Relaxed structures: Sn2SeS3

One point defect at a time was put into a sheet of Sn2SeS3: S vacancy; Se vacancy; S-on-Se antisite. The perfect cell has 36 atoms. Its lattice was held, and the atoms relaxed.

A neutral Se vacancy in a sheet of Sn2SeS3, 36-atom cell, spin-polarized, relaxed in PBE (doubtful: the cell's symmetry or starting geometry may have kept it from a lower structure):
35
Lattice="0 12.963 0 -11.2263 -6.4815 0 0 0 16.269" pbc="T T F"
Se -7.484 2.16 6.411
Se -3.742 8.642 6.411
S -5.59 -1.067 6.618
S -5.636 5.414 6.618
S 0 8.615 6.618
S -7.565 -4.277 6.67
S -9.358 -1.172 6.67
S -1.792 -1.032 6.67
S -3.661 2.205 6.67
S -1.869 5.309 6.67
S -9.434 5.449 6.67
Sn -7.446 0.029 8.091
Sn -3.721 0.012 8.089
Sn -9.35 3.193 8.091
Sn -5.657 3.26 8.091
Sn -7.505 6.493 8.089
Sn -3.78 6.51 8.091
Sn 0 6.458 8.089
Sn -5.569 9.741 8.091
Sn -1.877 9.675 8.091
Sn -9.155 -3.125 8.357
Sn -2.071 3.356 8.357
Sn 0 12.732 8.357
S -9.408 -5.371 9.596
S -9.342 1.041 9.561
S -5.586 1.111 9.561
S -1.818 1.111 9.596
S -7.525 4.329 9.561
S 0 4.26 9.596
S -1.884 7.522 9.561
S -5.641 7.593 9.561
S -3.701 10.811 9.561
Se -7.331 -2.072 9.873
Se -3.896 4.41 9.873
Se 0 10.625 9.873

A neutral S-on-Se antisite in a sheet of Sn2SeS3, 36-atom cell, relaxed in PBE:
36
Lattice="0 12.963 0 -11.2263 -6.4815 0 0 0 16.269" pbc="T T F"
Se -7.484 2.16 6.477
Se -3.742 8.642 6.477
S -7.513 -4.316 6.671
S -9.366 -1.107 6.671
S -5.618 -1.083 6.659
S -1.853 -1.058 6.671
S -3.713 2.165 6.671
S 0 2.16 6.682
S -9.374 5.424 6.671
S -5.609 5.399 6.659
S -1.861 5.374 6.671
S 0 8.647 6.659
Sn -5.621 -3.242 8.119
Sn -7.489 -0.006 8.119
Sn -3.742 0 8.129
Sn -9.358 3.248 8.119
Sn -5.605 3.239 8.119
Sn -7.484 6.481 8.129
Sn -3.737 6.475 8.119
Sn 0 6.482 8.129
Sn -1.868 9.73 8.119
Sn -9.374 -3.251 8.154
Sn 0 0.021 8.154
Sn -1.853 3.23 8.154
S -9.349 1.086 9.581
S -5.622 1.083 9.581
S -1.876 1.077 9.615
S -7.482 4.312 9.581
S 0 4.327 9.615
S -9.35 7.559 9.615
S -5.605 7.564 9.581
S -1.878 7.568 9.581
S -3.744 10.794 9.581
Se -7.48 -2.158 9.771
Se -3.747 4.324 9.771
Se 0 10.797 9.771
